Relaxed structures: Mg2AuAg

Films of Mg2AuAg with (110) faces were cut to different thicknesses. Each has the bulk's composition, and bare surfaces. The in-plane lattice was held at the bulk's, and all atoms relaxed.

Mg2AuAg (Fm-3m), relaxed in r2SCAN+D3(BJ)-ATM+SOC:
{"group": "Fm-3m", "cell": {"a": 6.518}, "sites": [["Ag", "4a", 0, 0, 0], ["Au", "4b", 0, 0, 0.5], ["Mg", "8c", 0.25, 0.25, 0.25]]}

The (110) surface of Mg2AuAg (Fm-3m), 6.9 Å film, relaxed in r2SCAN:
12
Lattice="4.6386 0 0 0 6.5599 0 0 0 17.6169" pbc="T T F"
Mg 0 1.602 6.459
Ag 2.319 3.28 6.508
Mg 0 4.958 6.459
Au 2.319 0 6.666
Ag 0 0 8.808
Mg 2.319 1.679 8.808
Au 0 3.28 8.808
Mg 2.319 4.881 8.808
Au 2.319 0 10.95
Ag 2.319 3.28 11.109
Mg 0 1.602 11.158
Mg 0 4.958 11.158

The (110) surface of Mg2AuAg (Fm-3m), 6.9 Å film, relaxed in PBEsol:
12
Lattice="4.6169 0 0 0 6.5293 0 0 0 17.6169" pbc="T T F"
Mg 0 1.597 6.456
Ag 2.308 3.265 6.539
Mg 0 4.932 6.456
Au 2.308 0 6.668
Ag 0 0 8.808
Mg 2.308 1.665 8.808
Au 0 3.265 8.808
Mg 2.308 4.864 8.808
Au 2.308 0 10.948
Ag 2.308 3.265 11.078
Mg 0 1.597 11.161
Mg 0 4.932 11.161

The (110) surface of Mg2AuAg (Fm-3m), 6.9 Å film, relaxed in r2SCAN+D3(BJ)-ATM+SOC:
12
Lattice="4.6091 0 0 0 6.5182 0 0 0 17.6169" pbc="T T F"
Mg 0 1.589 6.462
Ag 2.305 3.259 6.524
Mg 0 4.93 6.462
Au 2.305 0 6.679
Ag 0 0 8.808
Mg 2.305 1.669 8.808
Au 0 3.259 8.808
Mg 2.305 4.849 8.808
Au 2.305 0 10.938
Ag 2.305 3.259 11.093
Mg 0 1.589 11.155
Mg 0 4.93 11.155

The (110) surface of Mg2AuAg (Fm-3m), 9.2 Å film, relaxed in r2SCAN+D3(BJ)-ATM+SOC:
16
Lattice="4.6091 0 0 0 6.5182 0 0 0 19.9254" pbc="T T F"
Mg 0 1.585 6.46
Ag 2.305 3.259 6.527
Mg 0 4.934 6.46
Au 2.305 0 6.679
Ag 0 0 8.811
Mg 2.305 1.649 8.825
Au 0 3.259 8.819
Mg 2.305 4.869 8.825
Au 2.305 0 11.106
Mg 0 1.61 11.101
Ag 2.305 3.259 11.114
Mg 0 4.909 11.101
Au 0 3.259 13.247
Ag 0 0 13.399
Mg 2.305 1.674 13.465
Mg 2.305 4.844 13.465

The (110) surface of Mg2AuAg (Fm-3m), 11.5 Å film, relaxed in r2SCAN:
20
Lattice="4.6386 0 0 0 6.5599 0 0 0 22.2338" pbc="T T F"
Mg 0 1.603 6.423
Mg 0 4.957 6.423
Ag 2.319 3.28 6.529
Au 2.319 0 6.641
Ag 0 0 8.793
Mg 2.319 1.655 8.816
Au 0 3.28 8.776
Mg 2.319 4.904 8.816
Au 2.319 0 11.117
Mg 0 1.646 11.117
Ag 2.319 3.28 11.117
Mg 0 4.914 11.117
Ag 0 0 13.441
Mg 2.319 1.655 13.418
Mg 2.319 4.904 13.418
Au 0 3.28 13.458
Au 2.319 0 15.593
Ag 2.319 3.28 15.705
Mg 0 1.603 15.811
Mg 0 4.957 15.811

The (110) surface of Mg2AuAg (Fm-3m), 11.5 Å film, relaxed in PBEsol:
20
Lattice="4.6169 0 0 0 6.5293 0 0 0 22.2338" pbc="T T F"
Mg 0 1.599 6.424
Mg 0 4.93 6.424
Ag 2.308 3.265 6.571
Au 2.308 0 6.658
Ag 0 0 8.789
Mg 2.308 1.645 8.831
Au 0 3.265 8.773
Mg 2.308 4.885 8.831
Au 2.308 0 11.117
Mg 0 1.638 11.117
Ag 2.308 3.265 11.117
Mg 0 4.891 11.117
Ag 0 0 13.445
Mg 2.308 1.645 13.403
Mg 2.308 4.885 13.403
Au 0 3.265 13.461
Au 2.308 0 15.575
Ag 2.308 3.265 15.663
Mg 0 1.599 15.81
Mg 0 4.93 15.81

The (110) surface of Mg2AuAg (Fm-3m), 11.5 Å film, relaxed in r2SCAN+D3(BJ)-ATM+SOC:
20
Lattice="4.6091 0 0 0 6.5182 0 0 0 22.2338" pbc="T T F"
Mg 0 1.59 6.444
Mg 0 4.928 6.444
Ag 2.305 3.259 6.558
Au 2.305 0 6.671
Ag 0 0 8.81
Mg 2.305 1.645 8.832
Au 0 3.259 8.792
Mg 2.305 4.874 8.832
Au 2.305 0 11.117
Mg 0 1.635 11.117
Ag 2.305 3.259 11.117
Mg 0 4.883 11.117
Ag 0 0 13.424
Mg 2.305 1.645 13.401
Au 0 3.259 13.442
Mg 2.305 4.874 13.401
Au 2.305 0 15.563
Ag 2.305 3.259 15.676
Mg 0 1.59 15.79
Mg 0 4.928 15.79

The (110) surface of Mg2AuAg (Fm-3m), 13.9 Å film, relaxed in r2SCAN:
24
Lattice="4.6386 0 0 0 6.5599 0 0 0 24.5423" pbc="T T F"
Mg 0 1.6 6.415
Mg 0 4.96 6.415
Ag 2.319 3.28 6.522
Au 2.319 0 6.642
Ag 0 0 8.8
Mg 2.319 1.657 8.813
Au 0 3.28 8.754
Mg 2.319 4.903 8.813
Au 2.319 0 11.103
Mg 0 1.649 11.103
Ag 2.319 3.28 11.134
Mg 0 4.911 11.103
Ag 0 0 13.408
Mg 2.319 1.631 13.439
Au 0 3.28 13.439
Mg 2.319 4.929 13.439
Mg 0 1.623 15.729
Ag 2.319 3.28 15.742
Mg 0 4.937 15.729
Au 2.319 0 15.788
Au 0 3.28 17.9
Ag 0 0 18.02
Mg 2.319 1.68 18.127
Mg 2.319 4.88 18.127

The (110) surface of Mg2AuAg (Fm-3m), 13.9 Å film, relaxed in PBEsol:
24
Lattice="4.6169 0 0 0 6.5293 0 0 0 24.5423" pbc="T T F"
Mg 0 1.596 6.422
Mg 0 4.934 6.422
Ag 2.308 3.265 6.573
Au 2.308 0 6.667
Ag 0 0 8.797
Mg 2.308 1.647 8.838
Au 0 3.265 8.756
Mg 2.308 4.883 8.838
Au 2.308 0 11.118
Mg 0 1.641 11.1
Mg 0 4.889 11.1
Ag 2.308 3.265 11.151
Ag 0 0 13.391
Mg 2.308 1.624 13.442
Au 0 3.265 13.424
Mg 2.308 4.905 13.442
Mg 0 1.618 15.704
Ag 2.308 3.265 15.745
Mg 0 4.911 15.704
Au 2.308 0 15.786
Au 0 3.265 17.876
Ag 0 0 17.969
Mg 2.308 1.669 18.12
Mg 2.308 4.86 18.12

The (110) surface of Mg2AuAg (Fm-3m), 13.9 Å film, relaxed in r2SCAN+D3(BJ)-ATM+SOC:
24
Lattice="4.6091 0 0 0 6.5182 0 0 0 24.5423" pbc="T T F"
Mg 0 1.586 6.442
Mg 0 4.932 6.442
Ag 2.305 3.259 6.56
Au 2.305 0 6.68
Ag 0 0 8.822
Mg 2.305 1.646 8.839
Au 0 3.259 8.775
Mg 2.305 4.872 8.839
Au 2.305 0 11.113
Mg 0 1.638 11.11
Ag 2.305 3.259 11.143
Mg 0 4.88 11.11
Ag 0 0 13.399
Mg 2.305 1.621 13.433
Au 0 3.259 13.43
Mg 2.305 4.897 13.433
Mg 0 1.613 15.703
Ag 2.305 3.259 15.721
Mg 0 4.905 15.703
Au 2.305 0 15.768
Au 0 3.259 17.863
Ag 0 0 17.982
Mg 2.305 1.673 18.1
Mg 2.305 4.845 18.1
